YRuBi (F-43m)

YRuBi was built from YPdBi (F-43m) by replacing Pd by Ru.

Method
The geometry is from PBE (GPAW, 600 eV cutoff) under symmetry constraints. Values from the machine-learned potential SevenNet-0, SCAN (VASP) and PBEsol (VASP) follow a separate relaxation.

Computing times, on virtual CPUs of a shared server
Method | k-points | One run
PBE (GPAW) | 10×10×10 | 62 s on 2 CPUs
PBEsol (VASP) | 10×10×10 | not given
SCAN (VASP) | 10×10×10 | not given
HSEsol (VASP) | 6×6×6 | not given
SevenNet-0 | n/a | under 1 s on 1 CPU
One run is the wall time to compute the 3-atom cell from scratch, at fixed geometry with those k-points, plus any analysis of its bands, orbitals and charges, which differs between methods.

The density of states is a broadened average over interpolated bands, and can be 20% or more from the value at the Fermi level itself. The Fermi velocity is from interpolated bands, which at times puts it 10 to 20% too low.

Structure
The crystal is cubic, F-43m (No. 216), with a = 6.660 Å. Its sites are Y 4b (0, 0, 1/2); Ru 4c (1/4, 1/4, 1/4); Bi 4a (0, 0, 0).

Properties
Property | Method and value
Formation energy (eV/atom) | PBE gives −0.277, SevenNet-0 gives −0.454, SCAN gives −0.336, PBEsol gives −0.248
Volume per atom (Å³) | PBE gives 24.61, SevenNet-0 gives 24.32, SCAN gives 23.98, PBEsol gives 23.68
Bulk modulus (GPa) | PBE gives 90, SevenNet-0 gives 84, SCAN gives 100, PBEsol gives 101
Density of states at E_F (states/eV per atom) | PBE gives 1.31, SCAN gives 1.21, PBEsol gives 1.28
Shear modulus (GPa) | PBE gives 34, SevenNet-0 gives 26, SCAN gives 37, PBEsol gives 36
Debye temperature from elasticity (K) | PBE gives 222, SevenNet-0 gives 195, SCAN gives 233, PBEsol gives 230
Highest phonon at Γ (cm⁻¹) | PBE gives 146, SevenNet-0 gives 136, SCAN gives 151, PBEsol gives 153
Mean Fermi velocity (10⁵ m/s) | PBE gives 3.2, SCAN gives 3.5, PBEsol gives 3.3

It has no band gap in PBE. Local-orbital vdW-DF2 in the program SIESTA disagrees on the volume per atom, giving 27.16 Å³.

Stability
At 0 K, PBE finds no imaginary vibration at the zone centre.